Relaxed structures: PtGe

In PtGe, every Pt atom was replaced by Ni, Zr or Hf. Each began in the structure of PtGe, and the atoms and the lattice relaxed within its symmetry.

ZrGe (Cmcm), relaxed in PBE (VASP):
{"group": "Cmcm", "cell": {"a": 3.821, "b": 6.599, "c": 6.842}, "sites": [["Ge", "4c", 0, 0.1663, 0.75], ["Zr", "4b", 0, 0.5, 0]]}

HfGe (Cmcm), relaxed in PBE (VASP):
{"group": "Cmcm", "cell": {"a": 3.816, "b": 6.602, "c": 6.657}, "sites": [["Ge", "4c", 0, 0.1666, 0.25], ["Hf", "4b", 0, 0.5, 0]]}

NiGe (Pnma), held on the lattice of PtGe, relaxed in PBE (VASP):
{"group": "Pnma", "cell": {"a": 5.833, "b": 3.753, "c": 6.163}, "sites": [["Ge", "4c", 0.2038, 0.25, 0.4101], ["Ni", "4c", 0.0073, 0.75, 0.2003]]}
